Relaxed structures: BaCdAsF

In BaCdAsF, one Cd atom in 8 was replaced by Cu or In. All runs used one cell of 32 atoms, in which the atoms and the lattice relaxed.

BaCdAsF (P4/nmm), relaxed in LDA (VASP):
{"group": "P4/nmm", "origin": 2, "cell": {"a": 4.333, "c": 9.246}, "sites": [["As", "2c", 0.25, 0.25, 0.6816], ["Ba", "2c", 0.25, 0.25, 0.1544], ["Cd", "2b", 0.25, 0.75, 0.5], ["F", "2a", 0.25, 0.75, 0]]}

BaCdAsF (P4/nmm), relaxed in PBE (SIESTA):
{"group": "P4/nmm", "origin": 2, "cell": {"a": 4.461, "c": 9.666}, "sites": [["As", "2c", 0.25, 0.25, 0.6787], ["Ba", "2c", 0.25, 0.25, 0.1543], ["Cd", "2b", 0.25, 0.75, 0.5], ["F", "2a", 0.25, 0.75, 0]]}

Cu substituting for Cd in BaCdAsF (P4/nmm), 1 in 8, relaxed in LDA (VASP):
{"group": "I-4m2", "cell": {"a": 8.573, "c": 18.614}, "sites": [["As", "8i", 0, 0.2484, 0.8388], ["As", "8i", 0, 0.2632, 0.3384], ["Ba", "8i", 0, 0.2491, 0.5783], ["Ba", "8i", 0, 0.2502, 0.0778], ["Cd", "2d", 0, 0.5, 0.75], ["Cd", "4e", 0, 0, 0.2535], ["Cd", "8h", 0.2434, 0.2566, 0.25], ["Cu", "2c", 0, 0.5, 0.25], ["F", "2a", 0, 0, 0], ["F", "2b", 0, 0, 0.5], ["F", "4f", 0, 0.5, 0.5013], ["F", "8g", 0.2493, 0.2493, 0.5]]}

Cu substituting for Cd in BaCdAsF (P4/nmm), 1 in 8, relaxed in PBE (SIESTA):
{"group": "I-4m2", "cell": {"a": 8.835, "c": 19.399}, "sites": [["As", "8i", 0, 0.2482, 0.8373], ["As", "8i", 0, 0.2618, 0.338], ["Ba", "8i", 0, 0.2495, 0.5779], ["Ba", "8i", 0, 0.2499, 0.0779], ["Cd", "2d", 0, 0.5, 0.75], ["Cd", "4e", 0, 0, 0.2535], ["Cd", "8h", 0.2423, 0.2577, 0.25], ["Cu", "2c", 0, 0.5, 0.25], ["F", "2a", 0, 0, 0], ["F", "2b", 0, 0, 0.5], ["F", "4f", 0, 0.5, 0.5011], ["F", "8g", 0.2494, 0.2494, 0.5]]}

In substituting for Cd in BaCdAsF (P4/nmm), 1 in 8, relaxed in LDA (VASP):
{"group": "I-4m2", "cell": {"a": 8.781, "c": 18.143}, "sites": [["As", "8i", 0, 0.2468, 0.3388], ["As", "8i", 0, 0.251, 0.8424], ["Ba", "8i", 0, 0.2499, 0.0767], ["Ba", "8i", 0, 0.25, 0.577], ["Cd", "2d", 0, 0.5, 0.75], ["Cd", "4e", 0, 0, 0.2481], ["Cd", "8h", 0.2456, 0.2544, 0.75], ["F", "2a", 0, 0, 0], ["F", "2b", 0, 0, 0.5], ["F", "4f", 0, 0.5, 0.0011], ["F", "8g", 0.2496, 0.2496, 0.5], ["In", "2c", 0, 0.5, 0.25]]}

In substituting for Cd in BaCdAsF (P4/nmm), 1 in 8, relaxed in PBE (SIESTA):
{"group": "I-4m2", "cell": {"a": 9.025, "c": 19.091}, "sites": [["As", "8i", 0, 0.2443, 0.3376], ["As", "8i", 0, 0.2511, 0.8407], ["Ba", "8i", 0, 0.2498, 0.0766], ["Ba", "8i", 0, 0.2499, 0.5768], ["Cd", "2d", 0, 0.5, 0.75], ["Cd", "4e", 0, 0, 0.2484], ["Cd", "8h", 0.246, 0.254, 0.75], ["F", "2a", 0, 0, 0], ["F", "2b", 0, 0, 0.5], ["F", "4f", 0, 0.5, 0.0015], ["F", "8g", 0.25, 0.25, 0], ["In", "2c", 0, 0.5, 0.25]]}
